Crystal record: YNi2Zn4 (I4/mmm)

The starting structure is a calculated one from the Alexandria database (agm005941494).

How was it computed?
Structure relaxed by r2SCAN in our DFT code. Relaxed separately: the hybrid HSE06 (our DFT code) and PBEsol (our DFT code).

Computing times, on virtual CPUs of a shared AMD EPYC server
Method | k-points | One run
r2SCAN (our DFT code) | 9×9×9 | 54 s on 1 CPU
PBEsol (our DFT code) | 9×9×9 | 32 s on 1 CPU
SCAN+rVV10 (VASP) | 9×9×9 | not given
r2SCAN+rVV10 (our DFT code) | 9×9×9 | 1.8 min on 2 CPUs
HISS (our DFT code) | 7×7×7 | 34 s on 6 CPUs
HSE06 (our DFT code) | 7×7×7 | 33 s on 6 CPUs
PBEsol+DMFT (w2dynamics) | 8×8×8 | not given
One run is the wall time to compute the 7-atom cell from scratch, at fixed geometry with those k-points, plus any analysis of its bands, orbitals and charges, which differs between methods. DMFT's k-points and times are for primitive cells, which can have fewer atoms, and one run covers its bands and all the iterations of its loop.

The properties listed below are for a state with no moment on Ni. The resistivity is only the part that phonons cause in a perfect, ordered crystal, by the Boltzmann equation with harmonic phonons and no thermal expansion. In tests, half of 74 compounds measured 1.1 to 2 times r2SCAN's value, or 1.2 to 2.1 times PBEsol's, in part from their defects. A quarter measured more, carbides often several times as much, and a few about a third less than was computed. The mean over directions is the inverse of the mean conductivity, and is near a polycrystal's value. HSE06 tends to make a metal's bands too wide and its moments too large, so a GGA is often nearer to measurement.

Where are the atoms?
data_YNi2Zn4
_symmetry_space_group_name_H-M 'I4/mmm'
_symmetry_Int_Tables_number 139
_cell_length_a 6.374
_cell_length_b 6.374
_cell_length_c 4.986
_cell_angle_alpha 90
_cell_angle_beta 90
_cell_angle_gamma 90
loop_
_atom_site_label
_atom_site_fract_x
_atom_site_fract_y
_atom_site_fract_z
Ni1 0 0.5 0.25
Zn1 0.3068 0.3068 0
Y1 0 0 0

What does the calculation predict?
Property | Method and value
Formation energy (eV/atom) | r2SCAN gives −0.292, HSE06 gives −0.257, PBEsol gives −0.303
Volume per atom (Å³) | r2SCAN gives 14.47, HSE06 gives 14.85, PBEsol gives 14.21
Resistivity from phonons at 300 K (mean over directions), in μΩ cm | r2SCAN gives 15.5, PBEsol gives 15.3
Bulk modulus (GPa) | PBEsol gives 122

It has no band gap in r2SCAN. It has none in HISS or HSE06 either. Dynamical mean-field theory (PBEsol+DMFT in w2dynamics; U = 8.5 eV and J = 0.93 eV on Ni d) describes the paramagnet at 600 K. Such results depend on U and J. The paramagnet is a Fermi liquid. It has a mass enhancement of 1.3 and no large unscreened d moment.

What is known of its stability?
At 0 K, r2SCAN finds no imaginary vibration in a supercell of 56 atoms.